Relaxed structures: BP

In BP, one B atom in 27 was replaced by Mn, Sb or Pt. All runs used one cell of 54 atoms, in which the atoms and the lattice relaxed.

Mn substituting for B in BP (F-43m), 1 in 27, relaxed in r2SCAN:
{"group": "F-43m", "cell": {"a": 13.679}, "sites": [["B", "16e", 0.1665, 0.1665, 0.6665], ["B", "16e", 0.1666, 0.1666, 0.3334], ["B", "24f", 0, 0, 0.3333], ["B", "48h", 0.0003, 0.168, 0.832], ["Mn", "4a", 0, 0, 0], ["P", "4d", 0.25, 0.25, 0.75], ["P", "16e", 0.0833, 0.0833, 0.4167], ["P", "16e", 0.0891, 0.0891, 0.0891], ["P", "24g", 0.0832, 0.25, 0.25], ["P", "48h", 0.0832, 0.0832, 0.7499]]}

Mn substituting for B in BP (F-43m), 1 in 27, relaxed in PBEsol:
{"group": "F-43m", "cell": {"a": 13.623}, "sites": [["B", "16e", 0.1665, 0.1665, 0.6665], ["B", "16e", 0.1666, 0.1666, 0.3334], ["B", "24f", 0, 0, 0.3333], ["B", "48h", 0.0004, 0.168, 0.832], ["Mn", "4a", 0, 0, 0], ["P", "4d", 0.25, 0.25, 0.75], ["P", "16e", 0.0833, 0.0833, 0.4167], ["P", "16e", 0.089, 0.089, 0.089], ["P", "24g", 0.0833, 0.25, 0.25], ["P", "48h", 0.0832, 0.0832, 0.7499]]}

Sb substituting for B in BP (F-43m), 1 in 27, relaxed in r2SCAN:
{"group": "F-43m", "cell": {"a": 13.76}, "sites": [["B", "16e", 0.1664, 0.1664, 0.3336], ["B", "16e", 0.1667, 0.1667, 0.6667], ["B", "24f", 0, 0, 0.3337], ["B", "48h", 0.0007, 0.1694, 0.8306], ["P", "4d", 0.25, 0.25, 0.75], ["P", "16e", 0.0833, 0.0833, 0.4167], ["P", "16e", 0.0996, 0.0996, 0.0996], ["P", "24g", 0.0832, 0.25, 0.25], ["P", "48h", 0.0832, 0.0832, 0.7497], ["Sb", "4a", 0, 0, 0]]}

Sb substituting for B in BP (F-43m), 1 in 27, relaxed in PBEsol:
{"group": "F-43m", "cell": {"a": 13.705}, "sites": [["B", "16e", 0.1664, 0.1664, 0.3336], ["B", "16e", 0.1667, 0.1667, 0.6667], ["B", "24f", 0, 0, 0.3337], ["B", "48h", 0.001, 0.1694, 0.8306], ["P", "4d", 0.25, 0.25, 0.75], ["P", "16e", 0.0833, 0.0833, 0.4167], ["P", "16e", 0.1001, 0.1001, 0.1001], ["P", "24g", 0.0833, 0.25, 0.25], ["P", "48h", 0.0832, 0.0832, 0.7497], ["Sb", "4a", 0, 0, 0]]}

Pt substituting for B in BP (F-43m), 1 in 27, spin-polarized, relaxed in r2SCAN:
{"group": "F-43m", "cell": {"a": 13.714}, "sites": [["B", "16e", 0.1665, 0.1665, 0.6665], ["B", "16e", 0.1666, 0.1666, 0.3334], ["B", "24f", 0, 0, 0.3334], ["B", "48h", 0.0002, 0.1681, 0.1681], ["P", "4d", 0.25, 0.25, 0.75], ["P", "16e", 0.0833, 0.0833, 0.4167], ["P", "16e", 0.0932, 0.0932, 0.0932], ["P", "24g", 0.0834, 0.25, 0.25], ["P", "48h", 0.0831, 0.0831, 0.75], ["Pt", "4a", 0, 0, 0]]}

Pt substituting for B in BP (F-43m), 1 in 27, spin-polarized, relaxed in PBEsol:
{"group": "F-43m", "cell": {"a": 13.661}, "sites": [["B", "16e", 0.1665, 0.1665, 0.6665], ["B", "16e", 0.1666, 0.1666, 0.3334], ["B", "24f", 0, 0, 0.3334], ["B", "48h", 0, 0.1681, 0.8319], ["P", "4d", 0.25, 0.25, 0.75], ["P", "16e", 0.0833, 0.0833, 0.4167], ["P", "16e", 0.0936, 0.0936, 0.0936], ["P", "24g", 0.0834, 0.25, 0.25], ["P", "48h", 0.0831, 0.0831, 0.75], ["Pt", "4a", 0, 0, 0]]}
